Relaxed structures: TaNb3P4

In TaNb3P4, one P atom in 16 (site 3 of 3) was replaced by O or Pb. All runs used one cell of 32 atoms, in which the atoms and the lattice relaxed.

TaNb3P4 (C2), relaxed in r2SCAN (VASP):
{"group": "C2", "cell": {"a": 4.715, "b": 11.429, "c": 4.715, "beta": 90.11}, "sites": [["Nb", "2b", 0, 0.4995, 0.5], ["Nb", "4c", 0.2491, 0.2499, 0.7502], ["P", "2a", 0, 0.5826, 0], ["P", "2b", 0, 0.0826, 0.5], ["P", "4c", 0.2489, 0.833, 0.7502], ["Ta", "2a", 0, 0, 0]]}

O substituting for P (site 3 of 3) in TaNb3P4 (C2), 1 in 16, relaxed in r2SCAN (VASP):
32
Lattice="2.3584 5.6853 -4.6926 2.3584 -5.6853 -4.6926 -9.3726 0 0.0305" pbc="T T T"
P 0.027 0.934 -7.053
Nb -2.32 -0.007 -7.02
Nb 2.366 -0.017 -7.035
P -4.667 0.934 -6.987
Nb -1.189 -2.895 -5.881
P 1.154 -1.912 -5.867
Nb 1.197 2.848 -5.866
P -1.154 3.791 -5.856
Nb -5.854 -2.842 -5.834
P -3.518 -1.891 -5.84
Nb -3.492 2.845 -5.842
P -5.829 3.799 -5.822
P -4.678 -4.734 -4.665
P 0.006 -4.749 -4.69
Ta 0.02 -0.006 -4.688
P -7.005 0.937 -4.657
P -2.321 0.951 -4.682
Ta 2.353 5.68 -4.689
Ta -4.658 0.029 -4.601
Nb -3.507 -2.84 -3.505
Nb 1.176 -2.837 -3.512
P -5.845 -1.894 -3.491
P -1.17 -1.886 -3.525
Nb -5.81 2.791 -3.466
Nb -1.145 2.844 -3.513
P -3.481 3.794 -3.507
P 1.22 3.773 -3.511
Nb -6.964 0.024 -2.306
Nb -2.393 0.024 -2.348
O -4.679 0.913 -2.327
P 0.008 0.918 -2.342
Ta -4.699 0.029 -0.053

O substituting for P (site 3 of 3) in TaNb3P4 (C2), 1 in 16, relaxed in PBEsol (VASP):
32
Lattice="2.3476 5.6183 -4.6667 2.3476 -5.6183 -4.6667 -9.3234 0 0.0335" pbc="T T T"
Ta 4.689 -0.004 -9.326
Nb -2.306 -0.003 -6.979
Nb 2.356 -0.017 -6.996
P 0.031 0.921 -7.018
P -4.643 0.921 -6.941
Nb -1.188 -2.86 -5.853
Nb -5.824 -2.806 -5.798
P -3.501 -1.865 -5.803
P 1.149 -1.899 -5.836
Nb -3.471 2.815 -5.809
Nb 1.194 2.817 -5.836
P -1.14 3.739 -5.822
P -5.792 3.751 -5.784
P 0.009 -4.693 -4.661
Ta 0.023 -0.004 -4.666
P -2.3 0.939 -4.659
P -4.659 -4.679 -4.633
Ta -4.63 0.036 -4.561
P -6.969 0.925 -4.631
Nb -3.488 -2.804 -3.483
Nb 1.17 -2.801 -3.489
P -5.819 -1.879 -3.47
P -1.167 -1.868 -3.508
Nb -1.135 2.812 -3.493
P 1.216 3.719 -3.489
P -3.458 3.753 -3.488
Nb -5.771 2.758 -3.438
Nb -6.923 0.028 -2.29
Nb -2.384 0.028 -2.335
O -4.653 0.903 -2.312
P 0.008 0.901 -2.329
Ta -4.676 0.036 -0.064

Pb substituting for P (site 3 of 3) in TaNb3P4 (C2), 1 in 16, relaxed in r2SCAN (VASP):
32
Lattice="2.3562 5.732 -4.753 2.3562 -5.732 -4.753 -9.5328 0 -0.0541" pbc="T T T"
Ta -0.021 -0.041 -9.368
Nb -2.424 -0.003 -7.163
P -4.792 0.961 -7.228
Nb 2.343 0.019 -7.136
P -0.055 0.961 -7.099
Nb -5.972 -2.869 -6.004
P -3.58 -1.947 -6.004
Nb -3.619 2.851 -5.975
P -6.021 3.801 -6.027
Nb -1.143 -2.776 -5.882
P 1.196 -1.888 -5.933
Nb 1.142 2.856 -5.934
P -1.242 3.822 -5.95
Ta -4.827 -0.041 -4.959
P -4.765 -4.814 -4.819
P -0.021 -4.774 -4.761
Ta -0.036 0.014 -4.751
P -2.439 0.918 -4.754
P 2.35 0.958 -4.758
Nb -6.061 2.956 -3.691
Nb -3.585 -2.881 -3.598
Nb 1.187 -2.876 -3.585
P -5.962 -1.91 -3.624
Nb -1.231 2.863 -3.569
P -3.623 3.785 -3.57
P 1.133 3.844 -3.587
P -1.183 -1.931 -3.546
Nb -7.301 -0.048 -2.462
Nb -2.258 -0.048 -2.359
Pb -4.78 0.93 -2.41
P -0.014 0.985 -2.383
Ta -9.524 0.014 -0.069

Pb substituting for P (site 3 of 3) in TaNb3P4 (C2), 1 in 16, relaxed in PBEsol (VASP):
32
Lattice="2.3503 5.6489 -4.7339 2.3503 -5.6489 -4.7339 -9.4879 0 -0.0433" pbc="T T T"
Ta -0.012 -0.04 -9.325
P -4.76 0.946 -7.193
Nb -2.404 0.002 -7.128
Nb 2.339 0.025 -7.106
P -0.049 0.946 -7.063
Nb -5.937 -2.82 -5.971
P -3.551 -1.927 -5.977
P -5.986 3.737 -5.996
Nb -1.13 -2.731 -5.856
P 1.2 -1.863 -5.91
Nb -3.596 2.819 -5.945
Nb 1.143 2.82 -5.906
P -1.227 3.763 -5.923
Ta -4.797 -0.04 -4.93
P -4.736 -4.746 -4.792
P -0.016 -4.71 -4.741
Ta -0.03 0.015 -4.725
P -2.424 0.903 -4.73
P 2.344 0.939 -4.738
Nb -6.029 2.918 -3.666
Nb -3.564 -2.83 -3.577
Nb 1.185 -2.829 -3.573
P -5.933 -1.886 -3.599
Nb -1.223 2.829 -3.55
P 1.128 3.786 -3.568
P -1.173 -1.912 -3.526
P -3.609 3.722 -3.545
Nb -7.265 -0.045 -2.441
Pb -4.755 0.907 -2.394
P -0.011 0.973 -2.372
Nb -2.245 -0.045 -2.347
Ta 0.008 0.015 -0.02
